Relaxed structures: Ga3Al2N2P3

In Ga3Al2N2P3, a fraction x of the N atoms was replaced by As. Every composition used one cell of 20 atoms with 4 of these sites, and the atoms and the lattice relaxed.

Ga3Al2N2P3 (I-4m2), relaxed in PBEsol (VASP):
{"group": "I-4m2", "cell": {"a": 3.583, "c": 24.88}, "sites": [["Al", "4e", 0, 0, 0.192], ["Ga", "2a", 0, 0, 0], ["Ga", "4e", 0, 0, 0.3845], ["N", "4f", 0, 0.5, 0.6562], ["P", "2c", 0, 0.5, 0.25], ["P", "4f", 0, 0.5, 0.0574]]}

Ga6Al4AsN3P6 (C2), relaxed in PBEsol (VASP):
{"group": "C2", "cell": {"a": 5.191, "b": 25.404, "c": 5.19, "beta": 90.58}, "sites": [["Al", "4c", 0.2103, 0.0485, 0.2905], ["Al", "4c", 0.244, 0.437, 0.2413], ["As", "2a", 0, 0.5939, 0], ["Ga", "4c", 0.2193, 0.1436, 0.7189], ["Ga", "4c", 0.2413, 0.7549, 0.7604], ["Ga", "4c", 0.2486, 0.3657, 0.7437], ["N", "2a", 0, 0.4029, 0], ["N", "2b", 0, 0.0946, 0.5], ["N", "2b", 0, 0.9056, 0.5], ["P", "2a", 0, 0.1989, 0], ["P", "2a", 0, 0.8121, 0], ["P", "2a", 0, 0.9932, 0], ["P", "2b", 0, 0.3075, 0.5], ["P", "2b", 0, 0.4926, 0.5], ["P", "2b", 0, 0.6992, 0.5]]}

Ga3Al2AsNP3 (C2221), relaxed in PBEsol (VASP):
{"group": "C222_1", "cell": {"a": 5.309, "b": 26.0, "c": 5.31}, "sites": [["Al", "8c", 0.2056, 0.3031, 0.0474], ["As", "4b", 0, 0.1559, 0.25], ["Ga", "4a", 0.2325, 0, 0.5], ["Ga", "8c", 0.2184, 0.3934, 0.4758], ["N", "4b", 0, 0.3482, 0.25], ["P", "4b", 0, 0.0554, 0.75], ["P", "4b", 0, 0.2505, 0.75], ["P", "4b", 0, 0.4488, 0.75]]}

Ga6Al4As3NP6 (C2), relaxed in PBEsol (VASP):
{"group": "C2", "cell": {"a": 5.423, "b": 26.844, "c": 5.421, "beta": 90.02}, "sites": [["Al", "4c", 0.2108, 0.4413, 0.2101], ["Al", "4c", 0.24, 0.0435, 0.2626], ["As", "2a", 0, 0.5958, 0], ["As", "2b", 0, 0.1015, 0.5], ["As", "2b", 0, 0.9014, 0.5], ["Ga", "4c", 0.2212, 0.356, 0.7797], ["Ga", "4c", 0.2418, 0.7547, 0.7385], ["Ga", "4c", 0.2489, 0.6532, 0.2398], ["N", "2a", 0, 0.4005, 0], ["P", "2a", 0, 0.2063, 0], ["P", "2a", 0, 0.8051, 0], ["P", "2a", 0, 0.9925, 0], ["P", "2b", 0, 0.3058, 0.5], ["P", "2b", 0, 0.4919, 0.5], ["P", "2b", 0, 0.7016, 0.5]]}

Ga3Al2As2P3 (F222), relaxed in r2SCAN (VASP):
{"group": "F222", "cell": {"a": 5.542, "b": 5.543, "c": 27.716}, "sites": [["Al", "8g", 0, 0, 0.2011], ["As", "8h", 0.25, 0.25, 0.1491], ["Ga", "4a", 0, 0, 0], ["Ga", "8g", 0, 0, 0.4031], ["P", "4d", 0.25, 0.25, 0.75], ["P", "8h", 0.25, 0.25, 0.5485]]}

Ga3Al2As2P3 (started in F222), relaxed in PBEsol (VASP):
{"group": "I-4m2", "cell": {"a": 3.916, "c": 27.691}, "sites": [["Al", "4e", 0, 0, 0.2011], ["As", "4f", 0, 0.5, 0.6488], ["Ga", "2a", 0, 0, 0], ["Ga", "4e", 0, 0, 0.4034], ["P", "2c", 0, 0.5, 0.25], ["P", "4f", 0, 0.5, 0.0483]]}
